Relaxed structures: PtSn2

In PtSn2, one Pt atom in 8 was replaced by Ga or Cd. All runs used one cell of 24 atoms, in which the atoms and the lattice relaxed.

PtSn2 (Fm-3m), relaxed in HISS (our DFT code):
{"group": "Fm-3m", "cell": {"a": 6.434}, "sites": [["Pt", "4a", 0, 0, 0], ["Sn", "8c", 0.25, 0.25, 0.25]]}

Ga substituting for Pt in PtSn2 (Fm-3m), 1 in 8, relaxed in r2SCAN (our DFT code):
{"group": "Fm-3m", "cell": {"a": 13.046}, "sites": [["Ga", "4a", 0, 0, 0], ["Pt", "4b", 0, 0, 0.5], ["Pt", "24d", 0, 0.25, 0.25], ["Sn", "32f", 0.1246, 0.1246, 0.3754], ["Sn", "32f", 0.1276, 0.1276, 0.1276]]}

Ga substituting for Pt in PtSn2 (Fm-3m), 1 in 8, relaxed in PBEsol (GPAW):
{"group": "Fm-3m", "cell": {"a": 12.976}, "sites": [["Ga", "4a", 0, 0, 0], ["Pt", "4b", 0, 0, 0.5], ["Pt", "24d", 0, 0.25, 0.25], ["Sn", "32f", 0.1246, 0.1246, 0.3754], ["Sn", "32f", 0.1276, 0.1276, 0.1276]]}

Ga substituting for Pt in PtSn2 (Fm-3m), 1 in 8, relaxed in r2SCAN+SOC (our DFT code):
{"group": "Fm-3m", "cell": {"a": 13.026}, "sites": [["Ga", "4a", 0, 0, 0], ["Pt", "4b", 0, 0, 0.5], ["Pt", "24d", 0, 0.25, 0.25], ["Sn", "32f", 0.1246, 0.1246, 0.3754], ["Sn", "32f", 0.1276, 0.1276, 0.1276]]}

Ga substituting for Pt in PtSn2 (Fm-3m), 1 in 8, relaxed in HSE06 (our DFT code):
{"group": "Fm-3m", "cell": {"a": 13.021}, "sites": [["Ga", "4a", 0, 0, 0], ["Pt", "4b", 0, 0, 0.5], ["Pt", "24d", 0, 0.25, 0.25], ["Sn", "32f", 0.1246, 0.1246, 0.3754], ["Sn", "32f", 0.1277, 0.1277, 0.1277]]}

Ga substituting for Pt in PtSn2 (Fm-3m), 1 in 8, relaxed in HISS (our DFT code):
{"group": "Fm-3m", "cell": {"a": 12.944}, "sites": [["Ga", "4a", 0, 0, 0], ["Pt", "4b", 0, 0, 0.5], ["Pt", "24d", 0, 0.25, 0.25], ["Sn", "32f", 0.1246, 0.1246, 0.3754], ["Sn", "32f", 0.1277, 0.1277, 0.1277]]}

Cd substituting for Pt in PtSn2 (Fm-3m), 1 in 8, relaxed in r2SCAN (our DFT code):
{"group": "Fm-3m", "cell": {"a": 13.092}, "sites": [["Cd", "4a", 0, 0, 0], ["Pt", "4b", 0, 0, 0.5], ["Pt", "24d", 0, 0.25, 0.25], ["Sn", "32f", 0.1244, 0.1244, 0.3756], ["Sn", "32f", 0.1293, 0.1293, 0.1293]]}

Cd substituting for Pt in PtSn2 (Fm-3m), 1 in 8, relaxed in PBEsol (GPAW):
{"group": "Fm-3m", "cell": {"a": 13.011}, "sites": [["Cd", "4a", 0, 0, 0], ["Pt", "4b", 0, 0, 0.5], ["Pt", "24d", 0, 0.25, 0.25], ["Sn", "32f", 0.1244, 0.1244, 0.3756], ["Sn", "32f", 0.129, 0.129, 0.129]]}

Cd substituting for Pt in PtSn2 (Fm-3m), 1 in 8, relaxed in LDA (our DFT code):
{"group": "Fm-3m", "cell": {"a": 12.922}, "sites": [["Cd", "4a", 0, 0, 0], ["Pt", "4b", 0, 0, 0.5], ["Pt", "24d", 0, 0.25, 0.25], ["Sn", "32f", 0.1245, 0.1245, 0.3755], ["Sn", "32f", 0.1289, 0.1289, 0.1289]]}

Cd substituting for Pt in PtSn2 (Fm-3m), 1 in 8, relaxed in r2SCAN+SOC (our DFT code):
{"group": "Fm-3m", "cell": {"a": 13.077}, "sites": [["Cd", "4a", 0, 0, 0], ["Pt", "4b", 0, 0, 0.5], ["Pt", "24d", 0, 0.25, 0.25], ["Sn", "32f", 0.1244, 0.1244, 0.3756], ["Sn", "32f", 0.1293, 0.1293, 0.1293]]}

Cd substituting for Pt in PtSn2 (Fm-3m), 1 in 8, relaxed in HSE06 (our DFT code):
{"group": "Fm-3m", "cell": {"a": 13.07}, "sites": [["Cd", "4a", 0, 0, 0], ["Pt", "4b", 0, 0, 0.5], ["Pt", "24d", 0, 0.25, 0.25], ["Sn", "32f", 0.1244, 0.1244, 0.3756], ["Sn", "32f", 0.1294, 0.1294, 0.1294]]}

Cd substituting for Pt in PtSn2 (Fm-3m), 1 in 8, relaxed in HISS (our DFT code):
{"group": "Fm-3m", "cell": {"a": 13.007}, "sites": [["Cd", "4a", 0, 0, 0], ["Pt", "4b", 0, 0, 0.5], ["Pt", "24d", 0, 0.25, 0.25], ["Sn", "32f", 0.1244, 0.1244, 0.3756], ["Sn", "32f", 0.1293, 0.1293, 0.1293]]}
